Relaxed structures: ZrVF6

In ZrVF6, every V atom was replaced by Nb or Ta. Each began in the structure of ZrVF6, and the atoms and the lattice relaxed within its symmetry.

ZrVF6 (Fm-3m), spin-polarized, relaxed in PBE (VASP):
{"group": "Fm-3m", "cell": {"a": 8.192}, "sites": [["F", "24e", 0, 0, 0.2482], ["V", "4b", 0, 0, 0.5], ["Zr", "4a", 0, 0, 0]]}

ZrVF6 (Fm-3m), spin-polarized, relaxed in LDA (SIESTA):
{"group": "Fm-3m", "cell": {"a": 7.974}, "sites": [["F", "24e", 0, 0, 0.2518], ["V", "4b", 0, 0, 0.5], ["Zr", "4a", 0, 0, 0]]}

ZrNbF6 (Fm-3m), relaxed in PBE (VASP):
{"group": "Fm-3m", "cell": {"a": 8.359}, "sites": [["F", "24e", 0, 0, 0.2492], ["Nb", "4b", 0, 0, 0.5], ["Zr", "4a", 0, 0, 0]]}

ZrTaF6 (Fm-3m), unstable to distortion according to a learned potential, relaxed in PBE (VASP):
{"group": "Fm-3m", "cell": {"a": 8.358}, "sites": [["F", "24e", 0, 0, 0.2532], ["Ta", "4b", 0, 0, 0.5], ["Zr", "4a", 0, 0, 0]]}

ZrTaF6 (Fm-3m), unstable to distortion according to a learned potential, relaxed in LDA (SIESTA):
{"group": "Fm-3m", "cell": {"a": 8.172}, "sites": [["F", "24e", 0, 0, 0.2542], ["Ta", "4b", 0, 0, 0.5], ["Zr", "4a", 0, 0, 0]]}

ZrTaF6 (Fm-3m), held on the lattice of ZrVF6, relaxed in PBE (VASP) (doubtful):
{"group": "Fm-3m", "cell": {"a": 8.192}, "sites": [["F", "24e", 0, 0, 0.2527], ["Ta", "4b", 0, 0, 0.5], ["Zr", "4a", 0, 0, 0]]}
